Relaxed structures: NbCrN

Films of NbCrN with (100) faces were cut to different thicknesses. Each has the bulk's composition, and bare surfaces. The in-plane lattice was held at the bulk's, and all atoms relaxed.

NbCrN (P4/nmm), relaxed in PBEsol (GPAW):
{"group": "P4/nmm", "origin": 2, "cell": {"a": 2.995, "c": 7.269}, "sites": [["Cr", "2c", 0.25, 0.25, 0.4141], ["N", "2c", 0.25, 0.25, 0.1389], ["Nb", "2c", 0.25, 0.25, 0.8261]]}

NbCrN (P4/nmm), relaxed in vdW-DF-cx (SIESTA):
{"group": "P4/nmm", "origin": 2, "cell": {"a": 3.011, "c": 7.304}, "sites": [["Cr", "2c", 0.25, 0.25, 0.4148], ["N", "2c", 0.25, 0.25, 0.1387], ["Nb", "2c", 0.25, 0.25, 0.8243]]}

The (100) surface of NbCrN (P4/nmm), 4.5 Å film, relaxed in PBEsol (GPAW) (doubtful):
9
Lattice="2.9952 0 0 0 7.2688 0 0 0 15.9975" pbc="T T F"
N 0 1.054 6.442
Nb 0 6.332 6.572
Cr 0 2.913 6.795
Nb 1.498 1.003 7.999
Cr 1.498 4.13 7.999
N 1.498 6.099 7.999
Cr 0 2.913 9.203
Nb 0 6.332 9.426
N 0 1.054 9.556

The (100) surface of NbCrN (P4/nmm), 4.5 Å film, relaxed in vdW-DF-cx (SIESTA) (doubtful):
9
Lattice="3.0104 0 0 0 7.3046 0 0 0 15.9975" pbc="T T F"
N 0 1.067 6.421
Nb 0 6.36 6.559
Cr 0 2.929 6.805
Nb 1.505 1.001 7.999
Cr 1.505 4.156 7.999
N 1.505 6.121 7.999
Cr 0 2.929 9.193
Nb 0 6.36 9.438
N 0 1.067 9.576

The (100) surface of NbCrN (P4/nmm), 6.0 Å film, relaxed in PBEsol (GPAW):
12
Lattice="2.9952 0 0 0 7.2688 0 0 0 17.4962" pbc="T T F"
N 0 1.123 6.443
Nb 0 6.401 6.537
Cr 0 3.004 6.742
Cr 1.498 4.217 7.947
N 1.498 6.201 7.918
Nb 1.498 1.188 8.013
Cr 0 3.052 9.549
Nb 0 6.08 9.483
N 0 1.068 9.578
Cr 1.498 4.265 10.754
Nb 1.498 0.868 10.96
N 1.498 6.146 11.053

The (100) surface of NbCrN (P4/nmm), 6.0 Å film, relaxed in vdW-DF-cx (SIESTA):
12
Lattice="3.0104 0 0 0 7.3046 0 0 0 17.4962" pbc="T T F"
N 0 1.133 6.414
Nb 0 6.422 6.527
Cr 0 3.025 6.736
Cr 1.505 4.238 7.947
N 1.505 6.233 7.924
Nb 1.505 1.204 7.998
Cr 0 3.067 9.549
Nb 0 6.1 9.498
N 0 1.071 9.573
Cr 1.505 4.28 10.76
Nb 1.505 0.882 10.97
N 1.505 6.171 11.082

The (100) surface of NbCrN (P4/nmm), 7.5 Å film, spin-polarized, relaxed in PBEsol (GPAW) (doubtful):
15
Lattice="2.9952 0 0 0 7.2688 0 0 0 18.9949" pbc="T T F"
N 0 1.044 6.392
Nb 0 6.34 6.533
Cr 0 2.932 6.663
Nb 1.498 1.147 7.983
Cr 1.498 4.191 8.013
N 1.498 6.18 7.957
N 0 0.99 9.497
Cr 0 2.976 9.497
Nb 0 6.002 9.497
Nb 1.498 1.147 11.012
Cr 1.498 4.191 10.982
N 1.498 6.18 11.038
Cr 0 2.932 12.332
Nb 0 6.34 12.462
N 0 1.044 12.603

The (100) surface of NbCrN (P4/nmm), 7.5 Å film, spin-polarized, relaxed in vdW-DF-cx (SIESTA) (doubtful):
15
Lattice="3.0104 0 0 0 7.3046 0 0 0 18.9949" pbc="T T F"
N 0 1.052 6.361
Nb 0 6.363 6.513
Cr 0 2.953 6.649
Nb 1.505 1.161 7.972
Cr 1.505 4.21 8.012
N 1.505 6.211 7.95
N 0 0.991 9.497
Cr 0 2.992 9.497
Nb 0 6.019 9.497
Nb 1.505 1.161 11.023
Cr 1.505 4.21 10.983
N 1.505 6.211 11.045
Cr 0 2.953 12.346
Nb 0 6.363 12.482
N 0 1.052 12.634
